Relaxed structures: C14H6Mn2O6

Hydrostatic pressure was applied to C14H6Mn2O6. The atoms and the lattice relaxed at each pressure.

C14H6Mn2O6 (P-1), relaxed in HSE06+D3 (VASP):
{"group": "P-1", "cell": {"a": 6.772, "b": 6.986, "c": 8.258, "alpha": 74.08, "beta": 78.06, "gamma": 65.52}, "sites": [["C", "2i", 0.0073, 0.257, 0.3857], ["C", "2i", 0.0476, 0.8956, 0.4761], ["C", "2i", 0.1456, 0.1395, 0.262], ["C", "2i", 0.161, 0.9234, 0.3086], ["C", "2i", 0.2106, 0.6912, 0.9167], ["C", "2i", 0.2444, 0.0493, 0.774], ["C", "2i", 0.4371, 0.7135, 0.635], ["H", "2i", 0.0336, 0.5756, 0.6191], ["H", "2i", 0.2206, 0.208, 0.1452], ["H", "2i", 0.2551, 0.7991, 0.2386], ["Mn", "2i", 0.1682, 0.8637, 0.7163], ["O", "2i", 0.2351, 0.5755, 0.0477], ["O", "2i", 0.29, 0.1685, 0.8166], ["O", "2i", 0.3918, 0.3843, 0.4217]]}

C14H6Mn2O6 (P-1), relaxed in rVV10 (our DFT code):
{"group": "P-1", "cell": {"a": 6.638, "b": 6.809, "c": 8.198, "alpha": 74.4, "beta": 77.41, "gamma": 66.29}, "sites": [["C", "2i", 0.0113, 0.2617, 0.3796], ["C", "2i", 0.0482, 0.891, 0.4773], ["C", "2i", 0.1522, 0.137, 0.2546], ["C", "2i", 0.1656, 0.9148, 0.3064], ["C", "2i", 0.2158, 0.6891, 0.9233], ["C", "2i", 0.2518, 0.0623, 0.7787], ["C", "2i", 0.4489, 0.7129, 0.6326], ["H", "2i", 0.0299, 0.5655, 0.6286], ["H", "2i", 0.2303, 0.2045, 0.1344], ["H", "2i", 0.2602, 0.7849, 0.2368], ["Mn", "2i", 0.174, 0.867, 0.7205], ["O", "2i", 0.2406, 0.5696, 0.0558], ["O", "2i", 0.2981, 0.1868, 0.8221], ["O", "2i", 0.3782, 0.3884, 0.4298]]}

C14H6Mn2O6 (P-1), relaxed in r2SCAN+D3(BJ) (our DFT code):
{"group": "P-1", "cell": {"a": 6.659, "b": 6.868, "c": 8.177, "alpha": 74.29, "beta": 77.7, "gamma": 65.7}, "sites": [["C", "2i", 0.0098, 0.2599, 0.3829], ["C", "2i", 0.0487, 0.8927, 0.4765], ["C", "2i", 0.151, 0.1379, 0.2581], ["C", "2i", 0.1657, 0.9182, 0.307], ["C", "2i", 0.2121, 0.6906, 0.9204], ["C", "2i", 0.2463, 0.0557, 0.7765], ["C", "2i", 0.4425, 0.7124, 0.6342], ["H", "2i", 0.0324, 0.5695, 0.6239], ["H", "2i", 0.2274, 0.206, 0.1392], ["H", "2i", 0.2604, 0.791, 0.2366], ["Mn", "2i", 0.17, 0.8652, 0.7189], ["O", "2i", 0.2377, 0.5728, 0.0521], ["O", "2i", 0.2924, 0.1773, 0.8194], ["O", "2i", 0.3848, 0.3877, 0.4255]]}

C14H6Mn2O6 (P-1), relaxed in r2SCAN+rVV10 (our DFT code):
{"group": "P-1", "cell": {"a": 6.597, "b": 6.834, "c": 8.13, "alpha": 74.36, "beta": 77.63, "gamma": 65.72}, "sites": [["C", "2i", 0.0107, 0.2609, 0.3822], ["C", "2i", 0.0494, 0.892, 0.4765], ["C", "2i", 0.1544, 0.1376, 0.2572], ["C", "2i", 0.169, 0.9169, 0.3063], ["C", "2i", 0.212, 0.6898, 0.9228], ["C", "2i", 0.246, 0.0576, 0.7786], ["C", "2i", 0.4442, 0.7122, 0.634], ["H", "2i", 0.0321, 0.5675, 0.6249], ["H", "2i", 0.2324, 0.2056, 0.1376], ["H", "2i", 0.2654, 0.7887, 0.2356], ["Mn", "2i", 0.1696, 0.8657, 0.7204], ["O", "2i", 0.2379, 0.5709, 0.0548], ["O", "2i", 0.292, 0.1805, 0.8217], ["O", "2i", 0.3825, 0.3887, 0.4277]]}

C14H6Mn2O6 (P-1), at 1.5 GPa, relaxed in HSE06+D3 (VASP):
{"group": "P-1", "cell": {"a": 6.501, "b": 6.641, "c": 8.058, "alpha": 74.96, "beta": 78.36, "gamma": 66.8}, "sites": [["C", "2i", 0.0127, 0.2641, 0.3785], ["C", "2i", 0.0479, 0.8895, 0.4779], ["C", "2i", 0.1554, 0.1356, 0.2552], ["C", "2i", 0.1673, 0.9114, 0.3071], ["C", "2i", 0.2155, 0.69, 0.9214], ["C", "2i", 0.251, 0.065, 0.7808], ["C", "2i", 0.4439, 0.7185, 0.6317], ["H", "2i", 0.0275, 0.5607, 0.6302], ["H", "2i", 0.2351, 0.2022, 0.1349], ["H", "2i", 0.2632, 0.7787, 0.2385], ["Mn", "2i", 0.17, 0.8707, 0.7199], ["O", "2i", 0.2419, 0.5674, 0.0531], ["O", "2i", 0.3006, 0.1889, 0.8266], ["O", "2i", 0.3838, 0.3817, 0.4325]]}

C14H6Mn2O6 (P-1), at 1.5 GPa, relaxed in rVV10 (our DFT code):
{"group": "P-1", "cell": {"a": 6.399, "b": 6.556, "c": 8.063, "alpha": 74.88, "beta": 77.37, "gamma": 67.31}, "sites": [["C", "2i", 0.0169, 0.2665, 0.3729], ["C", "2i", 0.0486, 0.886, 0.4794], ["C", "2i", 0.1631, 0.1323, 0.2494], ["C", "2i", 0.173, 0.9042, 0.3063], ["C", "2i", 0.2179, 0.6902, 0.9267], ["C", "2i", 0.2556, 0.0771, 0.7826], ["C", "2i", 0.4539, 0.7175, 0.6298], ["H", "2i", 0.0237, 0.5548, 0.6395], ["H", "2i", 0.2463, 0.1975, 0.1265], ["H", "2i", 0.2701, 0.7674, 0.2386], ["Mn", "2i", 0.1741, 0.8743, 0.723], ["O", "2i", 0.244, 0.5652, 0.0597], ["O", "2i", 0.3043, 0.2061, 0.828], ["O", "2i", 0.3725, 0.3873, 0.4387]]}

C14H6Mn2O6 (P-1), at 1.5 GPa, relaxed in r2SCAN+D3(BJ) (our DFT code):
{"group": "P-1", "cell": {"a": 6.398, "b": 6.573, "c": 8.007, "alpha": 74.94, "beta": 77.77, "gamma": 66.68}, "sites": [["C", "2i", 0.0159, 0.2655, 0.3755], ["C", "2i", 0.0491, 0.8869, 0.4786], ["C", "2i", 0.1628, 0.1325, 0.2521], ["C", "2i", 0.1736, 0.9059, 0.3065], ["C", "2i", 0.215, 0.6895, 0.9251], ["C", "2i", 0.2504, 0.071, 0.7826], ["C", "2i", 0.4487, 0.7172, 0.6312], ["H", "2i", 0.0255, 0.5569, 0.6356], ["H", "2i", 0.2448, 0.1978, 0.1302], ["H", "2i", 0.271, 0.7706, 0.2379], ["Mn", "2i", 0.1705, 0.8721, 0.7226], ["O", "2i", 0.2421, 0.565, 0.0572], ["O", "2i", 0.2992, 0.1978, 0.8276], ["O", "2i", 0.3775, 0.3852, 0.4364]]}

C14H6Mn2O6 (P-1), at 1.5 GPa, relaxed in r2SCAN+rVV10 (our DFT code):
{"group": "P-1", "cell": {"a": 6.358, "b": 6.544, "c": 7.984, "alpha": 75.06, "beta": 77.91, "gamma": 66.76}, "sites": [["C", "2i", 0.0163, 0.2664, 0.375], ["C", "2i", 0.0495, 0.8862, 0.4788], ["C", "2i", 0.1648, 0.1321, 0.2519], ["C", "2i", 0.1756, 0.9046, 0.3066], ["C", "2i", 0.2154, 0.6894, 0.9263], ["C", "2i", 0.2505, 0.0733, 0.7837], ["C", "2i", 0.4496, 0.7176, 0.631], ["H", "2i", 0.0255, 0.5551, 0.6365], ["H", "2i", 0.2477, 0.1973, 0.1297], ["H", "2i", 0.2742, 0.7683, 0.2381], ["Mn", "2i", 0.1705, 0.873, 0.7234], ["O", "2i", 0.2425, 0.5641, 0.0586], ["O", "2i", 0.2992, 0.2014, 0.8288], ["O", "2i", 0.3769, 0.3852, 0.4381]]}

C14H6Mn2O6 (P-1), at 3 GPa, relaxed in HSE06+D3 (VASP):
{"group": "P-1", "cell": {"a": 6.331, "b": 6.451, "c": 7.96, "alpha": 75.32, "beta": 78.56, "gamma": 67.51}, "sites": [["C", "2i", 0.0161, 0.2682, 0.3735], ["C", "2i", 0.0481, 0.8856, 0.4795], ["C", "2i", 0.1621, 0.1325, 0.2517], ["C", "2i", 0.1717, 0.9034, 0.3074], ["C", "2i", 0.2175, 0.6909, 0.9241], ["C", "2i", 0.2549, 0.0753, 0.7839], ["C", "2i", 0.4475, 0.722, 0.6299], ["H", "2i", 0.0238, 0.552, 0.6382], ["H", "2i", 0.2449, 0.1975, 0.1296], ["H", "2i", 0.269, 0.7654, 0.2403], ["Mn", "2i", 0.1707, 0.8759, 0.7218], ["O", "2i", 0.2443, 0.5648, 0.0565], ["O", "2i", 0.3071, 0.2018, 0.8316], ["O", "2i", 0.3801, 0.3798, 0.4394]]}

C14H6Mn2O6 (P-1), at 3 GPa, relaxed in rVV10 (our DFT code):
{"group": "P-1", "cell": {"a": 6.255, "b": 6.405, "c": 7.979, "alpha": 75.19, "beta": 77.75, "gamma": 67.73}, "sites": [["C", "2i", 0.0194, 0.2696, 0.369], ["C", "2i", 0.049, 0.8827, 0.4808], ["C", "2i", 0.1689, 0.1291, 0.2472], ["C", "2i", 0.1771, 0.8973, 0.3072], ["C", "2i", 0.2204, 0.6901, 0.9293], ["C", "2i", 0.2581, 0.0856, 0.786], ["C", "2i", 0.4571, 0.7209, 0.6282], ["H", "2i", 0.0213, 0.5478, 0.6459], ["H", "2i", 0.2548, 0.1927, 0.1231], ["H", "2i", 0.2758, 0.7561, 0.2409], ["Mn", "2i", 0.1748, 0.8785, 0.725], ["O", "2i", 0.2469, 0.5618, 0.0626], ["O", "2i", 0.3082, 0.2175, 0.8326], ["O", "2i", 0.3703, 0.3843, 0.4457]]}

C14H6Mn2O6 (P-1), at 3 GPa, relaxed in r2SCAN+D3(BJ) (our DFT code):
{"group": "P-1", "cell": {"a": 6.245, "b": 6.395, "c": 7.922, "alpha": 75.33, "beta": 78.1, "gamma": 67.33}, "sites": [["C", "2i", 0.0189, 0.2691, 0.371], ["C", "2i", 0.0493, 0.8832, 0.4802], ["C", "2i", 0.1689, 0.1292, 0.2494], ["C", "2i", 0.1776, 0.8982, 0.3073], ["C", "2i", 0.2175, 0.69, 0.9273], ["C", "2i", 0.2538, 0.0811, 0.7856], ["C", "2i", 0.4518, 0.7212, 0.6293], ["H", "2i", 0.022, 0.549, 0.6429], ["H", "2i", 0.254, 0.1927, 0.1261], ["H", "2i", 0.2764, 0.7578, 0.2404], ["Mn", "2i", 0.1713, 0.8771, 0.7244], ["O", "2i", 0.245, 0.562, 0.0599], ["O", "2i", 0.3047, 0.2112, 0.832], ["O", "2i", 0.3752, 0.3821, 0.4435]]}

C14H6Mn2O6 (P-1), at 3 GPa, relaxed in r2SCAN+rVV10 (our DFT code):
{"group": "P-1", "cell": {"a": 6.216, "b": 6.382, "c": 7.906, "alpha": 75.39, "beta": 78.09, "gamma": 67.26}, "sites": [["C", "2i", 0.0197, 0.2695, 0.3707], ["C", "2i", 0.0498, 0.8826, 0.4803], ["C", "2i", 0.1715, 0.1283, 0.2493], ["C", "2i", 0.1801, 0.8968, 0.3074], ["C", "2i", 0.2171, 0.6898, 0.9284], ["C", "2i", 0.2527, 0.0827, 0.7866], ["C", "2i", 0.4525, 0.7215, 0.629], ["H", "2i", 0.0217, 0.5479, 0.6435], ["H", "2i", 0.2577, 0.1915, 0.1258], ["H", "2i", 0.2802, 0.7557, 0.2406], ["Mn", "2i", 0.1706, 0.8777, 0.7251], ["O", "2i", 0.2448, 0.561, 0.0609], ["O", "2i", 0.3034, 0.2135, 0.8329], ["O", "2i", 0.3745, 0.382, 0.4453]]}

C14H6Mn2O6 (P-1), at 6 GPa, relaxed in HSE06+D3 (VASP):
{"group": "P-1", "cell": {"a": 6.111, "b": 6.224, "c": 7.844, "alpha": 75.63, "beta": 78.69, "gamma": 68.06}, "sites": [["C", "2i", 0.0201, 0.2733, 0.3676], ["C", "2i", 0.0492, 0.8805, 0.4816], ["C", "2i", 0.1723, 0.1281, 0.2482], ["C", "2i", 0.1798, 0.893, 0.3086], ["C", "2i", 0.2194, 0.6924, 0.928], ["C", "2i", 0.2572, 0.0882, 0.7883], ["C", "2i", 0.4521, 0.7268, 0.6272], ["H", "2i", 0.0201, 0.5408, 0.6478], ["H", "2i", 0.26, 0.1909, 0.1241], ["H", "2i", 0.2804, 0.7482, 0.2436], ["Mn", "2i", 0.1704, 0.8823, 0.7245], ["O", "2i", 0.2472, 0.562, 0.0615], ["O", "2i", 0.312, 0.2182, 0.8383], ["O", "2i", 0.3759, 0.376, 0.4499]]}

C14H6Mn2O6 (P-1), at 6 GPa, relaxed in rVV10 (our DFT code):
{"group": "P-1", "cell": {"a": 6.067, "b": 6.213, "c": 7.875, "alpha": 75.52, "beta": 77.98, "gamma": 68.08}, "sites": [["C", "2i", 0.0238, 0.2735, 0.3644], ["C", "2i", 0.05, 0.8782, 0.4827], ["C", "2i", 0.1792, 0.1241, 0.2451], ["C", "2i", 0.1848, 0.8874, 0.3088], ["C", "2i", 0.2213, 0.691, 0.9327], ["C", "2i", 0.2586, 0.0965, 0.7905], ["C", "2i", 0.4601, 0.7256, 0.6259], ["H", "2i", 0.017, 0.5389, 0.6538], ["H", "2i", 0.2699, 0.185, 0.1198], ["H", "2i", 0.2865, 0.7402, 0.2445], ["Mn", "2i", 0.1735, 0.8841, 0.7276], ["O", "2i", 0.2491, 0.5587, 0.0669], ["O", "2i", 0.3112, 0.2312, 0.8391], ["O", "2i", 0.3681, 0.3794, 0.4556]]}

C14H6Mn2O6 (P-1), at 6 GPa, relaxed in r2SCAN+D3(BJ) (our DFT code):
{"group": "P-1", "cell": {"a": 6.05, "b": 6.19, "c": 7.813, "alpha": 75.68, "beta": 78.41, "gamma": 67.76}, "sites": [["C", "2i", 0.0231, 0.2735, 0.3659], ["C", "2i", 0.0502, 0.8784, 0.4823], ["C", "2i", 0.1788, 0.1243, 0.247], ["C", "2i", 0.185, 0.888, 0.3089], ["C", "2i", 0.2192, 0.6907, 0.9311], ["C", "2i", 0.2555, 0.0926, 0.7903], ["C", "2i", 0.4555, 0.7264, 0.6267], ["H", "2i", 0.0177, 0.5392, 0.6513], ["H", "2i", 0.2687, 0.1852, 0.1224], ["H", "2i", 0.2869, 0.7412, 0.2443], ["Mn", "2i", 0.1707, 0.8829, 0.7271], ["O", "2i", 0.2475, 0.5586, 0.0646], ["O", "2i", 0.3091, 0.2256, 0.8388], ["O", "2i", 0.3727, 0.3766, 0.4543]]}

C14H6Mn2O6 (P-1), at 6 GPa, relaxed in r2SCAN+rVV10 (our DFT code):
{"group": "P-1", "cell": {"a": 6.029, "b": 6.178, "c": 7.807, "alpha": 75.72, "beta": 78.45, "gamma": 67.73}, "sites": [["C", "2i", 0.0239, 0.2738, 0.3655], ["C", "2i", 0.0504, 0.8779, 0.4825], ["C", "2i", 0.1807, 0.1234, 0.2469], ["C", "2i", 0.1865, 0.8866, 0.3092], ["C", "2i", 0.2192, 0.6904, 0.9318], ["C", "2i", 0.2549, 0.0937, 0.7912], ["C", "2i", 0.4559, 0.7267, 0.6263], ["H", "2i", 0.017, 0.5383, 0.652], ["H", "2i", 0.2716, 0.1839, 0.1222], ["H", "2i", 0.2892, 0.7391, 0.2448], ["Mn", "2i", 0.1703, 0.8833, 0.7277], ["O", "2i", 0.2478, 0.5578, 0.0653], ["O", "2i", 0.3083, 0.2275, 0.8396], ["O", "2i", 0.3725, 0.3759, 0.456]]}
